Computed properties of BaCaFe2O6 (P4/mmm)

This crystal was modelled from SrCaFe2O6 (P4/mmm; itself made from SrFeO3 by substitution) by replacing Sr by Ba.

PBE: plane-wave DFT (VASP), gave the structure
SevenNet-l3i5: machine-learned potential, relaxed for itself
LAK: meta-GGA DFT (VASP), at the PBE geometry

Computing times, on virtual CPUs of a shared server
Method | k-points | One run
PBE (VASP) | 8×8×4 | 3.4 min on 4 CPUs
LAK (VASP) | 8×8×4 | 10 min on 6 CPUs
SevenNet-l3i5 | n/a | under 1 s on 1 CPU
One run is the wall time to compute the 10-atom cell from scratch, at fixed geometry with those k-points, plus any analysis of its bands, orbitals and charges, which differs between methods.

The density of states is a broadened average over interpolated bands, and can be 20% or more from the value at the Fermi level itself. PBE often misses the gap of magnetic compounds like this one. Bulk BaCaFe2O6 was computed with parallel spins. At its relaxed geometry under PBE, one antiparallel start ends about 230 meV per magnetic atom higher, and no other order was tried. The k-mesh alone can make changes of about 3% in the density of states, so its trend here is hardly resolved.

Tetragonal, P4/mmm (No. 123), with a = 3.888 Å, c = 7.723 Å
O 1c (1/2, 1/2, 0), 4i (0, 1/2, 0.233), 1d (1/2, 1/2, 1/2)
Ca 1a (0, 0, 0)
Fe 2h (1/2, 1/2, 0.241)
Ba 1b (0, 0, 1/2)

Formation energy (eV/atom): PBE gives −1.919
Spin moment per atom (μB): PBE gives 0.73, LAK gives 0.80
Volume per atom (Å³): PBE gives 11.67, SevenNet-l3i5 gives 12.20
Bulk modulus (GPa): SevenNet-l3i5 gives 118
Density of states at E_F (states/eV per atom): PBE gives 0.23, LAK gives 0.11

It has no band gap in PBE, and the states at the Fermi level are mainly Fe d and O p.

At 0 K, SevenNet-l3i5 finds it unstable, with imaginary vibration at the zone centre (down to 71i cm⁻¹).